Crystal record: AuReO4 (I41/a)

This crystal was built from AgReO4 (I41/a) by replacing Ag by Au.

Method
The geometry is from PBE (our DFT code, 420 eV cutoff) under symmetry constraints. Single-point runs followed with the hybrid PBEsol0 (our DFT code). Values from the machine-learned potential SevenNet-l3i5 follow a separate relaxation.

Computing times, on virtual CPUs of a shared Intel Xeon (Granite Rapids) server
Method | k-points | One run
PBE (our DFT code) | 6×6×6 | 59 s on 1 CPU
r2SCAN (our DFT code) | 6×6×6 | 62 s on 1 CPU
PBEsol0 (our DFT code) | 4×4×4 | 2.9 min on 2 CPUs
SevenNet-l3i5 | n/a | under 1 s on 1 CPU
One run is the wall time to compute the 12-atom cell from scratch, at fixed geometry with those k-points, plus any analysis of its bands, orbitals and charges, which differs between methods.

A machine-learned potential finds that this structure, once disturbed, distorts and gains at least 114 meV per atom. Spin-orbit coupling is left out of the properties listed below, though the crystal holds Re.

Structure
{"space_group": "I41/a (No. 88, origin choice 1)", "abc_angstrom": [5.881, 5.881, 10.839], "angles": [90, 90, 90], "sites": [["O", "16f", 0.2246, 0.0916, 0.0937], ["Au", "4b", 0, 0, 0.5], ["Re", "4a", 0, 0, 0]]}

Properties
Property | Method and value
Band gap (eV) | PBE gives 1.57, PBEsol0 gives 3.67
Formation energy (eV/atom) | PBE gives −1.014, SevenNet-l3i5 gives −0.983
Volume per atom (Å³) | PBE gives 15.62, SevenNet-l3i5 gives 15.24
Harmonic-mean electron mass (m_e) | PBE gives 0.914

In PBE the valence edge is mainly Au d and O p; the conduction edge is mainly Au s and Re d. In VASP, PBE gives a band gap of 1.37 eV and a harmonic-mean electron mass of 0.729 m_e. With 9×9×9 k-points in place of 6×6×6, PBE gives a harmonic-mean electron mass of 0.801 m_e. Local-orbital PBEsol in the program SIESTA disagrees on the volume per atom, giving 13.62 Å³. r2SCAN in our DFT code disagrees on the harmonic-mean electron mass, giving 0.656 m_e.

Stability
At 0 K, PBE finds it unstable, with imaginary vibration at the zone centre (down to 46i cm⁻¹).